Relaxed structures: MgPb2O3

The amount of As in MgPb2O3 was varied, by putting it in place of one O atom (site 3 of 3) in cells of 24 and 12 atoms. In each cell the atoms and the lattice relaxed.

As substituting for O (site 3 of 3) in MgPb2O3 (P4mm), 8.33% As, spin-polarized, relaxed in rev-vdW-DF2 (VASP):
24
Lattice="-4.3268 3.7727 0 -4.3268 -3.7727 0 4.3268 0 14.2015" pbc="T T T"
O -4.327 -1.886 0.197
O -4.327 1.886 0.197
O -2.163 0 0.493
O -6.49 0 0.743
Mg -4.327 0 0.732
Mg 0 0 0.732
Pb -2.163 -1.895 3.35
Pb -2.163 1.895 3.35
O -4.327 -1.886 4.387
O -4.327 1.886 4.387
O -6.49 0 4.716
O -2.163 0 4.727
Pb -4.305 0 5.708
Pb -0.021 0 5.708
Pb -2.163 -2.001 8.347
Pb -2.163 2.001 8.347
O 0 -1.886 9.33
O 0 1.886 9.33
O -2.163 0 9.531
Mg -4.07 0 9.973
Mg -0.257 0 9.973
As 2.163 0 10.927
Pb -2.163 -1.843 13.416
Pb -2.163 1.843 13.416

As substituting for O (site 3 of 3) in MgPb2O3 (P4mm), 16.7% As, relaxed in rev-vdW-DF2 (VASP):
12
Lattice="5.3902 0 -0.5517 0 3.3468 0 -1.7895 0 12.2281" pbc="T T T"
O 3.696 1.678 0.26
O 1.148 0.005 0.596
Mg 4.681 0.005 0.68
Pb 2.232 1.678 2.545
O -0.193 1.678 3.1
O 2.857 0.005 4.221
Pb -0.274 0.005 4.762
Pb 2.392 1.678 6.427
O -0.725 1.678 7.321
Mg -0.357 0.005 8.259
As 2.327 0.005 8.989
Pb 0.003 1.678 11.362
